Relaxed structures: AlN

In AlN, one N atom in 27 was replaced by C, O or S. All runs used one cell of 54 atoms, in which the atoms and the lattice relaxed.

C substituting for N in AlN (Fm-3m), 1 in 27, spin-polarized, relaxed in PBE (Quantum ESPRESSO):
{"group": "Fm-3m", "cell": {"a": 12.254}, "sites": [["Al", "4a", 0, 0, 0], ["Al", "24e", 0, 0, 0.3334], ["Al", "32f", 0.1667, 0.1667, 0.3333], ["Al", "48h", 0, 0.1666, 0.1666], ["C", "4b", 0, 0, 0.5], ["N", "24e", 0, 0, 0.1667], ["N", "32f", 0.1667, 0.1667, 0.1667], ["N", "48i", 0, 0.1678, 0.3322]]}

O substituting for N in AlN (Fm-3m), 1 in 27, relaxed in PBE (Quantum ESPRESSO):
{"group": "Fm-3m", "cell": {"a": 12.278}, "sites": [["Al", "4a", 0, 0, 0], ["Al", "24e", 0, 0, 0.328], ["Al", "32f", 0.1668, 0.1668, 0.3332], ["Al", "48h", 0, 0.1667, 0.1667], ["N", "24e", 0, 0, 0.1661], ["N", "32f", 0.1665, 0.1665, 0.1665], ["N", "48i", 0, 0.1656, 0.3344], ["O", "4b", 0, 0, 0.5]]}

S substituting for N in AlN (Fm-3m), 1 in 27, spin-polarized, relaxed in PBE (Quantum ESPRESSO):
{"group": "Fm-3m", "cell": {"a": 12.38}, "sites": [["Al", "4a", 0, 0, 0], ["Al", "24e", 0, 0, 0.319], ["Al", "32f", 0.1666, 0.1666, 0.3334], ["Al", "48h", 0, 0.1679, 0.1679], ["N", "24e", 0, 0, 0.1643], ["N", "32f", 0.1665, 0.1665, 0.1665], ["N", "48i", 0, 0.168, 0.332], ["S", "4b", 0, 0, 0.5]]}
